Relaxed structures: Se

The amount of Mn in Se was varied, by putting it in place of one Se atom in cells of 27, 18 and 9 atoms. In each cell the atoms and the lattice relaxed.

Se (P3121), relaxed in rVV10:
{"group": "P3_121", "cell": {"a": 4.227, "c": 5.188}, "sites": [["Se", "3a", 0, 0.2402, "2/3"]]}

Mn substituting for Se in Se (P3121), 3.7% Mn, spin-polarized, relaxed in rVV10:
27
Lattice="0 7.5577 5.232 -6.1139 3.6452 -5.0406 -6.1139 -3.6452 5.0406" pbc="T T T"
Se -6.297 4.565 -1.803
Se -2.619 2.795 0.035
Se -6.58 2.957 -0.009
Se -4.619 6.576 0.149
Se -10.776 2.243 0.443
Se -6.297 10.342 0.357
Mn -10.674 0.03 1.701
Se -6.915 0.03 1.701
Se -3.225 0.03 1.701
Se -1.15 3.772 1.749
Se -9.263 3.652 1.762
Se -5.111 3.85 1.788
Se -7.264 7.49 1.846
Se -3.149 7.61 1.832
Se -4.662 9.019 3.151
Se -8.712 0.931 3.29
Se -4.684 0.965 3.336
Se -10.733 4.686 3.445
Se -6.654 4.727 3.469
Se -2.607 4.733 3.497
Se -8.733 8.467 3.559
Se -2.607 2.884 5.138
Se -6.654 2.89 5.166
Se -8.712 6.686 5.345
Se -4.684 6.652 5.299
Se -5.111 3.767 6.847
Se -6.58 4.66 8.644

Mn substituting for Se in Se (P3121), 5.56% Mn, spin-polarized, relaxed in rVV10:
18
Lattice="6.2089 -3.6532 -0.0558 -6.2089 -3.6532 -0.0558 0 -0.1574 -10.1078" pbc="T T T"
Se -2.698 -4.723 -10.09
Se -0.219 -0.939 -9.978
Se 1.501 -5.227 -9.751
Mn -4.66 -3.784 -8.479
Se -1.035 -3.784 -8.479
Se 3.028 -3.784 -8.479
Se 1.501 -2.342 -7.207
Se -0.219 -6.629 -6.98
Se -2.698 -2.846 -6.868
Se -2.675 -4.717 -5.138
Se -0.482 -0.959 -5.124
Se 1.398 -4.957 -4.928
Se -5.059 -3.706 -3.425
Se -1.197 -3.706 -3.425
Se 2.853 -3.706 -3.425
Se 1.398 -2.455 -1.922
Se -0.482 -6.452 -1.726
Se -2.675 -2.694 -1.712

Mn substituting for Se in Se (P3121), 11.1% Mn, spin-polarized, relaxed in rVV10:
{"group": "R-3", "cell": {"a": 6.517, "c": 17.409}, "sites": [["Mn", "3a", 0, 0, 0], ["Se", "6c", 0, 0, 0.33], ["Se", "18f", 0.0021, 0.3089, 0.9135]]}
